Relaxed structures: HfTiN2

One point defect at a time was put into HfTiN2: Ti vacancy; Ti-on-Hf antisite. The perfect cell has 32 atoms. Its lattice was held, and the atoms relaxed.

HfTiN2 (P63/mmc), relaxed in r2SCAN+SOC:
{"group": "P6_3/mmc", "cell": {"a": 3.094, "c": 10.307}, "sites": [["Hf", "2a", 0, 0, 0], ["N", "4f", "1/3", "2/3", 0.623], ["Ti", "2c", "1/3", "2/3", 0.25]]}

A neutral Ti vacancy in HfTiN2 (P63/mmc), 32-atom cell, relaxed in r2SCAN:
{"group": "P-6m2", "cell": {"a": 6.189, "c": 10.312}, "sites": [["Hf", "2h", "1/3", "2/3", 0.2644], ["Hf", "6n", 0.3303, 0.1652, 0.2432], ["N", "2g", 0, 0, 0.3725], ["N", "2i", "2/3", "1/3", 0.124], ["N", "6n", 0.1749, 0.3499, 0.1312], ["N", "6n", 0.5038, 0.0076, 0.374], ["Ti", "1f", "2/3", "1/3", 0.5], ["Ti", "3j", 0.0256, 0.5128, 0], ["Ti", "3k", 0.1637, 0.3274, 0.5]]}

A neutral Ti vacancy in HfTiN2 (P63/mmc), 32-atom cell, relaxed in PBEsol:
{"group": "P-6m2", "cell": {"a": 6.143, "c": 10.238}, "sites": [["Hf", "2h", "1/3", "2/3", 0.263], ["Hf", "6n", 0.3302, 0.1651, 0.2433], ["N", "2g", 0, 0, 0.3745], ["N", "2i", "2/3", "1/3", 0.1218], ["N", "6n", 0.1745, 0.3491, 0.1292], ["N", "6n", 0.5034, 0.0069, 0.3759], ["Ti", "1f", "2/3", "1/3", 0.5], ["Ti", "3j", 0.0201, 0.5101, 0], ["Ti", "3k", 0.1642, 0.3285, 0.5]]}

A neutral Ti vacancy in HfTiN2 (P63/mmc), 32-atom cell, relaxed in r2SCAN+SOC:
{"group": "P-6m2", "cell": {"a": 6.187, "c": 10.307}, "sites": [["Hf", "2h", "1/3", "2/3", 0.2644], ["Hf", "6n", 0.3303, 0.1652, 0.2432], ["N", "2g", 0, 0, 0.3725], ["N", "2i", "2/3", "1/3", 0.1241], ["N", "6n", 0.1749, 0.3499, 0.1312], ["N", "6n", 0.5038, 0.0076, 0.374], ["Ti", "1f", "2/3", "1/3", 0.5], ["Ti", "3j", 0.0256, 0.5128, 0], ["Ti", "3k", 0.1637, 0.3274, 0.5]]}

A neutral Ti-on-Hf antisite in HfTiN2 (P63/mmc), 32-atom cell, relaxed in r2SCAN:
{"group": "P-3m1", "cell": {"a": 6.189, "c": 10.312}, "sites": [["Hf", "1b", 0, 0, 0.5], ["Hf", "3e", 0, 0.5, 0], ["Hf", "3f", 0, 0.5, 0.5], ["N", "2d", "1/3", "2/3", 0.1226], ["N", "2d", "1/3", "2/3", 0.3765], ["N", "6i", 0.1631, 0.3263, 0.8791], ["N", "6i", 0.1667, 0.3334, 0.6237], ["Ti", "1a", 0, 0, 0], ["Ti", "2d", "1/3", "2/3", 0.7507], ["Ti", "6i", 0.1653, 0.3306, 0.2482]]}

A neutral Ti-on-Hf antisite in HfTiN2 (P63/mmc), 32-atom cell, relaxed in PBEsol:
{"group": "P-3m1", "cell": {"a": 6.143, "c": 10.238}, "sites": [["Hf", "1b", 0, 0, 0.5], ["Hf", "3e", 0, 0.5, 0], ["Hf", "3f", 0, 0.5, 0.5], ["N", "2d", "1/3", "2/3", 0.1247], ["N", "2d", "1/3", "2/3", 0.3743], ["N", "6i", 0.1629, 0.3258, 0.8774], ["N", "6i", 0.1668, 0.3335, 0.626], ["Ti", "1a", 0, 0, 0], ["Ti", "2d", "1/3", "2/3", 0.7508], ["Ti", "6i", 0.1655, 0.331, 0.2483]]}

A neutral Ti-on-Hf antisite in HfTiN2 (P63/mmc), 32-atom cell, relaxed in r2SCAN+SOC:
{"group": "P-3m1", "cell": {"a": 6.187, "c": 10.307}, "sites": [["Hf", "1b", 0, 0, 0.5], ["Hf", "3e", 0, 0.5, 0], ["Hf", "3f", 0, 0.5, 0.5], ["N", "2d", "1/3", "2/3", 0.1224], ["N", "2d", "1/3", "2/3", 0.3766], ["N", "6i", 0.1632, 0.3263, 0.8792], ["N", "6i", 0.1667, 0.3334, 0.6236], ["Ti", "1a", 0, 0, 0], ["Ti", "2d", "1/3", "2/3", 0.7508], ["Ti", "6i", 0.1653, 0.3307, 0.2482]]}
